Relaxed structures: WAs

Biaxial strain was applied to WAs in the (001) plane. Positive strain is tensile. The atoms and the rest of the lattice relaxed, so that the only stress is the imposed one.

WAs (Cmcm), relaxed in LDA (VASP):
{"group": "Cmcm", "cell": {"a": 3.212, "b": 8.986, "c": 12.851}, "sites": [["As", "4c", 0, 0.168, 0.25], ["As", "8f", 0, 0.1435, 0.5525], ["W", "4c", 0, 0.1136, 0.75], ["W", "8f", 0, 0.4239, 0.5989]]}

WAs (Cmcm), -3% biaxial strain in the (001) plane, relaxed in r2SCAN (our DFT code):
{"group": "Cmcm", "cell": {"a": 3.167, "b": 8.743, "c": 13.426}, "sites": [["As", "4c", 0, 0.1622, 0.25], ["As", "8f", 0, 0.1421, 0.5546], ["W", "4c", 0, 0.1182, 0.75], ["W", "8f", 0, 0.4258, 0.5996]]}

WAs (Cmcm), -3% biaxial strain in the (001) plane, relaxed in PBEsol (our DFT code):
{"group": "Cmcm", "cell": {"a": 3.123, "b": 8.742, "c": 13.418}, "sites": [["As", "4c", 0, 0.1637, 0.25], ["As", "8f", 0, 0.1433, 0.5548], ["W", "4c", 0, 0.1159, 0.75], ["W", "8f", 0, 0.4257, 0.6006]]}

WAs (Cmcm), -3% biaxial strain in the (001) plane, relaxed in HSE06 (our DFT code):
{"group": "Cmcm", "cell": {"a": 3.142, "b": 8.702, "c": 13.409}, "sites": [["As", "4c", 0, 0.163, 0.25], ["As", "8f", 0, 0.1425, 0.5545], ["W", "4c", 0, 0.1172, 0.75], ["W", "8f", 0, 0.4255, 0.5999]]}

WAs (Cmcm), -1.5% biaxial strain in the (001) plane, relaxed in r2SCAN (our DFT code):
{"group": "Cmcm", "cell": {"a": 3.216, "b": 8.878, "c": 13.147}, "sites": [["As", "4c", 0, 0.1635, 0.25], ["As", "8f", 0, 0.1423, 0.5534], ["W", "4c", 0, 0.1179, 0.75], ["W", "8f", 0, 0.4245, 0.5983]]}

WAs (Cmcm), -1.5% biaxial strain in the (001) plane, relaxed in PBEsol (our DFT code):
{"group": "Cmcm", "cell": {"a": 3.171, "b": 8.877, "c": 13.135}, "sites": [["As", "4c", 0, 0.1662, 0.25], ["As", "8f", 0, 0.143, 0.5536], ["W", "4c", 0, 0.1144, 0.75], ["W", "8f", 0, 0.4241, 0.5993]]}

WAs (Cmcm), -1.5% biaxial strain in the (001) plane, relaxed in HSE06 (our DFT code):
{"group": "Cmcm", "cell": {"a": 3.191, "b": 8.836, "c": 13.117}, "sites": [["As", "4c", 0, 0.1643, 0.25], ["As", "8f", 0, 0.1426, 0.5533], ["W", "4c", 0, 0.1169, 0.75], ["W", "8f", 0, 0.4237, 0.5982]]}

WAs (Cmcm), +1.5% biaxial strain in the (001) plane, relaxed in r2SCAN (our DFT code):
{"group": "Cmcm", "cell": {"a": 3.314, "b": 9.148, "c": 12.733}, "sites": [["As", "4c", 0, 0.1672, 0.25], ["As", "8f", 0, 0.1433, 0.5507], ["W", "4c", 0, 0.1161, 0.75], ["W", "8f", 0, 0.4246, 0.5986]]}

WAs (Cmcm), +1.5% biaxial strain in the (001) plane, relaxed in PBEsol (our DFT code):
{"group": "Cmcm", "cell": {"a": 3.268, "b": 9.148, "c": 12.686}, "sites": [["As", "4c", 0, 0.171, 0.25], ["As", "8f", 0, 0.144, 0.5508], ["W", "4c", 0, 0.1119, 0.75], ["W", "8f", 0, 0.4239, 0.5996]]}

WAs (Cmcm), +1.5% biaxial strain in the (001) plane, relaxed in HSE06 (our DFT code):
{"group": "Cmcm", "cell": {"a": 3.288, "b": 9.105, "c": 12.719}, "sites": [["As", "4c", 0, 0.1673, 0.25], ["As", "8f", 0, 0.1439, 0.5509], ["W", "4c", 0, 0.116, 0.75], ["W", "8f", 0, 0.4237, 0.5983]]}

WAs (Cmcm), +3% biaxial strain in the (001) plane, relaxed in r2SCAN (our DFT code):
{"group": "Cmcm", "cell": {"a": 3.363, "b": 9.284, "c": 12.473}, "sites": [["As", "4c", 0, 0.1716, 0.25], ["As", "8f", 0, 0.1435, 0.5485], ["W", "4c", 0, 0.1145, 0.75], ["W", "8f", 0, 0.424, 0.601]]}

WAs (Cmcm), +3% biaxial strain in the (001) plane, relaxed in PBEsol (our DFT code):
{"group": "Cmcm", "cell": {"a": 3.316, "b": 9.283, "c": 12.315}, "sites": [["As", "4c", 0, 0.1808, 0.25], ["As", "8f", 0, 0.1437, 0.5474], ["W", "4c", 0, 0.1073, 0.75], ["W", "8f", 0, 0.422, 0.6054]]}

WAs (Cmcm), +3% biaxial strain in the (001) plane, relaxed in LDA (VASP):
{"group": "Cmcm", "cell": {"a": 3.308, "b": 9.257, "c": 12.266}, "sites": [["As", "4c", 0, 0.1808, 0.25], ["As", "8f", 0, 0.1436, 0.5475], ["W", "4c", 0, 0.1073, 0.75], ["W", "8f", 0, 0.4219, 0.6056]]}

WAs (Cmcm), +3% biaxial strain in the (001) plane, relaxed in HSE06 (our DFT code):
{"group": "Cmcm", "cell": {"a": 3.337, "b": 9.24, "c": 12.494}, "sites": [["As", "4c", 0, 0.1705, 0.25], ["As", "8f", 0, 0.1444, 0.549], ["W", "4c", 0, 0.1151, 0.75], ["W", "8f", 0, 0.4237, 0.5998]]}

WAs (Cmcm), +3% biaxial strain in the (001) plane, other dimensions held, relaxed in r2SCAN (our DFT code):
{"group": "Cmcm", "cell": {"a": 3.363, "b": 9.284, "c": 12.934}, "sites": [["As", "4c", 0, 0.1662, 0.25], ["As", "8f", 0, 0.1423, 0.5513], ["W", "4c", 0, 0.1154, 0.75], ["W", "8f", 0, 0.4252, 0.5969]]}

WAs (Cmcm), +3% biaxial strain in the (001) plane, other dimensions held, relaxed in PBEsol (our DFT code):
{"group": "Cmcm", "cell": {"a": 3.316, "b": 9.283, "c": 12.901}, "sites": [["As", "4c", 0, 0.1701, 0.25], ["As", "8f", 0, 0.143, 0.5515], ["W", "4c", 0, 0.1109, 0.75], ["W", "8f", 0, 0.4245, 0.598]]}

WAs (Cmcm), +3% biaxial strain in the (001) plane, other dimensions held, relaxed in HSE06 (our DFT code):
{"group": "Cmcm", "cell": {"a": 3.337, "b": 9.24, "c": 12.914}, "sites": [["As", "4c", 0, 0.1663, 0.25], ["As", "8f", 0, 0.1431, 0.5514], ["W", "4c", 0, 0.1157, 0.75], ["W", "8f", 0, 0.4242, 0.5968]]}
